Cubic CrNbN2 from first principles

This crystal was built from CrNbN2 (P4/mmm; itself made from NbN by substitution) by rearranging the Cr and Nb atoms into a pattern of space group Fd-3m.

We optimised the atoms and lattice with plane-wave PBEsol in our DFT code, keeping the symmetry. We then ran the hybrid HSE06 (our DFT code) on the result. For comparison we relaxed it with the machine-learned potential PET-OMat-S.

Computing times, on virtual CPUs of a shared Intel Xeon (Granite Rapids) server
Method | k-points | One run
PBEsol (our DFT code) | 7×7×7 | 2.5 min on 1 CPU
r2SCAN (VASP) | 7×7×7 | not given
HSE06 (our DFT code) | 4×4×4 | 1.7 min on 6 CPUs
PET-OMat-S | n/a | under 1 s on 1 CPU
One run is the wall time to compute the 16-atom cell from scratch, at fixed geometry with those k-points, plus any analysis of its bands, orbitals and charges, which differs between methods.

A machine-learned potential finds that this structure, once disturbed, distorts and gains at least 13 meV per atom. The density of states is a broadened average over interpolated bands, and can be 20% or more from the value at the Fermi level itself. Bulk CrNbN2 (Fd-3m order) was computed with parallel spins. At its relaxed geometry under PBEsol, the lower of two antiparallel starts ends about 80 meV per magnetic atom higher, and no other order was tried.

Property | PBEsol | HSE06 | PET-OMat-S
Formation energy (eV/atom) | −0.823 | n/a | −0.686
Spin moment per atom (μB) | 0.53 | 0.66 | n/a
Volume per atom (Å³) | 9.49 | n/a | 9.87
Bulk modulus (GPa) | 302 | n/a | 300
Density of states within 0.4 eV of E_F (states/eV per atom) | 0.52 | n/a | n/a

It has no band gap in PBEsol, and the states at the Fermi level are mainly Nb d and Cr d. Local-orbital PBEsol in the program SIESTA disagrees on the formation energy, giving −1.099 eV/atom.

At 0 K, PET-OMat-S finds it unstable, with imaginary vibration at the zone centre (down to 218i cm⁻¹). In PBEsol another ordering, of space group P4/mmm, lies 13 meV/atom lower.

The crystal is cubic, Fd-3m (No. 227, origin choice 1), with a = 8.469 Å. Its sites are N 32e (0.133, 0.133, 0.367); Cr 16c (0.125, 0.125, 0.125); Nb 16d (0.125, 0.125, 0.625).